Relaxed structures: InGaAs2

Biaxial strain was applied to InGaAs2 in the (0001) plane. Positive strain is tensile. Indices refer to the conventional cell of the ordered crystal (R3m). On the cubic axes of the simpler crystal in which Ga and In aren't told apart, (0001) is of the type {111}. The atoms and the rest of the lattice relaxed, so that the only stress is the imposed one.

InGaAs2 (R3m), +0.8% biaxial strain in the (0001) plane, relaxed in PBE (VASP):
{"group": "R3m", "cell": {"a": 4.257, "c": 20.661}, "sites": [["As", "3a", 0, 0, 0.1297], ["As", "3a", 0, 0, 0.6203], ["Ga", "3a", 0, 0, 0.4999], ["In", "3a", 0, 0, 0.0001]]}

InGaAs2 (R3m), +1.6% biaxial strain in the (0001) plane, relaxed in PBE (VASP):
{"group": "R3m", "cell": {"a": 4.291, "c": 20.577}, "sites": [["As", "3a", 0, 0, 0.3793], ["As", "3a", 0, 0, 0.8701], ["Ga", "3a", 0, 0, 0.5003], ["In", "3a", 0, 0, 0.0003]]}

InGaAs2 (R3m), +2.4% biaxial strain in the (0001) plane, relaxed in PBE (VASP):
{"group": "R3m", "cell": {"a": 4.324, "c": 20.497}, "sites": [["As", "3a", 0, 0, 0.379], ["As", "3a", 0, 0, 0.8699], ["Ga", "3a", 0, 0, 0.5004], ["In", "3a", 0, 0, 0.0007]]}

InGaAs2 (R3m), +2.4% biaxial strain in the (0001) plane, other dimensions held, relaxed in PBE (VASP):
{"group": "R3m", "cell": {"a": 4.324, "c": 20.742}, "sites": [["As", "3a", 0, 0, 0.3793], ["As", "3a", 0, 0, 0.8703], ["Ga", "3a", 0, 0, 0.5001], ["In", "3a", 0, 0, 0.0004]]}
